Computed properties of Sc4Cu3AgO8 (Imm2)

Sc4Cu3AgO8 was derived from ScCuO2 (P63/mmc) by replacing 25% of the Cu by Ag in an ordered pattern.

The geometry is from r2SCAN (VASP, 520 eV cutoff) under symmetry constraints. Single-point runs followed with the hybrid HSE06 (VASP). Values from PBEsol (Quantum ESPRESSO) and the machine-learned potential SevenNet-0 follow a separate relaxation.

Computing times, on virtual CPUs of a shared Intel Xeon server
Method | k-points | One run
r2SCAN (VASP) | 8×8×8 | not given
PBEsol (Quantum ESPRESSO) | 8×8×8 | 8.1 min on 16 CPUs
HSE06 (VASP) | 4×4×4 | not given
SevenNet-0 | n/a | under 1 s on 1 CPU
One run is the wall time to compute the 16-atom cell from scratch, at fixed geometry with those k-points, plus any analysis of its bands, orbitals and charges, which differs between methods.

data_Sc4Cu3AgO8
_symmetry_space_group_name_H-M 'Imm2'
_symmetry_Int_Tables_number 44
_cell_length_a 3.224
_cell_length_b 23.286
_cell_length_c 5.575
_cell_angle_alpha 90
_cell_angle_beta 90
_cell_angle_gamma 90
loop_
_atom_site_label
_atom_site_fract_x
_atom_site_fract_y
_atom_site_fract_z
O1 0 0.4126 0.6626
O2 0 0.0799 0.6711
O3 0 0.3277 0.3266
O4 0 0.1708 0.3407
Sc1 0 0.3747 0.0017
Sc2 0 0.13 0
Ag1 0.5 0 0.1526
Cu1 0 0 0.6752
Cu2 0 0.2492 0.3333

Sc has 6 O at 2.09 to 2.17 Å.

At 0 K, SevenNet-0 finds a vibration that is very soft or unstable. Its r2SCAN energy of mixing from ScCuO2 and ScAgO2 in the P63/mmc structure is +7 meV/atom.

Band gap (eV): r2SCAN gives 2.52, HSE06 gives 3.63, PBEsol gives 2.28
Formation energy (eV/atom): r2SCAN gives −2.592, PBEsol gives −2.400, SevenNet-0 gives −2.385
Volume per atom (Å³): r2SCAN gives 13.08, PBEsol gives 12.76, SevenNet-0 gives 13.34

In r2SCAN the valence edge is mainly Cu d.